Relaxed structures: SiS2

Hydrostatic pressure was applied to SiS2. The atoms and the lattice relaxed at each pressure.

SiS2 (P-3m1), at 1.5 GPa, relaxed in r2SCAN+D3(BJ) (VASP):
{"group": "P-3m1", "cell": {"a": 3.258, "c": 5.663}, "sites": [["S", "2d", "1/3", "2/3", 0.2312], ["Si", "1a", 0, 0, 0]]}

SiS2 (P-3m1), at 1.5 GPa, relaxed in rev-vdW-DF2 (VASP):
{"group": "P-3m1", "cell": {"a": 3.276, "c": 5.635}, "sites": [["S", "2d", "1/3", "2/3", 0.2353], ["Si", "1a", 0, 0, 0]]}

SiS2 (P-3m1), at 1.5 GPa, relaxed in LDA (GPAW):
{"group": "P-3m1", "cell": {"a": 3.238, "c": 5.536}, "sites": [["S", "2d", "1/3", "2/3", 0.2379], ["Si", "1a", 0, 0, 0]]}

SiS2 (P-3m1), at 1.5 GPa, relaxed in r2SCAN+D4 (VASP):
{"group": "P-3m1", "cell": {"a": 3.262, "c": 5.701}, "sites": [["S", "2d", "1/3", "2/3", 0.2297], ["Si", "1a", 0, 0, 0]]}

SiS2 (P-3m1), at 3 GPa, relaxed in r2SCAN+D3(BJ) (VASP):
{"group": "P-3m1", "cell": {"a": 3.245, "c": 5.546}, "sites": [["S", "2d", "1/3", "2/3", 0.2358], ["Si", "1a", 0, 0, 0]]}

SiS2 (P-3m1), at 3 GPa, relaxed in rev-vdW-DF2 (VASP):
{"group": "P-3m1", "cell": {"a": 3.263, "c": 5.518}, "sites": [["S", "2d", "1/3", "2/3", 0.2401], ["Si", "1a", 0, 0, 0]]}

SiS2 (P-3m1), at 3 GPa, relaxed in LDA (GPAW):
{"group": "P-3m1", "cell": {"a": 3.226, "c": 5.422}, "sites": [["S", "2d", "1/3", "2/3", 0.2428], ["Si", "1a", 0, 0, 0]]}

SiS2 (P-3m1), at 3 GPa, relaxed in r2SCAN+D4 (VASP):
{"group": "P-3m1", "cell": {"a": 3.249, "c": 5.575}, "sites": [["S", "2d", "1/3", "2/3", 0.2346], ["Si", "1a", 0, 0, 0]]}

SiS2 (P-3m1), at 4.5 GPa, relaxed in r2SCAN+D3(BJ) (VASP):
{"group": "P-3m1", "cell": {"a": 3.234, "c": 5.457}, "sites": [["S", "2d", "1/3", "2/3", 0.2394], ["Si", "1a", 0, 0, 0]]}

SiS2 (P-3m1), at 4.5 GPa, relaxed in rev-vdW-DF2 (VASP):
{"group": "P-3m1", "cell": {"a": 3.25, "c": 5.43}, "sites": [["S", "2d", "1/3", "2/3", 0.2438], ["Si", "1a", 0, 0, 0]]}

SiS2 (P-3m1), at 4.5 GPa, relaxed in LDA (GPAW):
{"group": "P-3m1", "cell": {"a": 3.215, "c": 5.336}, "sites": [["S", "2d", "1/3", "2/3", 0.2465], ["Si", "1a", 0, 0, 0]]}

SiS2 (P-3m1), at 4.5 GPa, relaxed in r2SCAN+D4 (VASP):
{"group": "P-3m1", "cell": {"a": 3.237, "c": 5.48}, "sites": [["S", "2d", "1/3", "2/3", 0.2385], ["Si", "1a", 0, 0, 0]]}
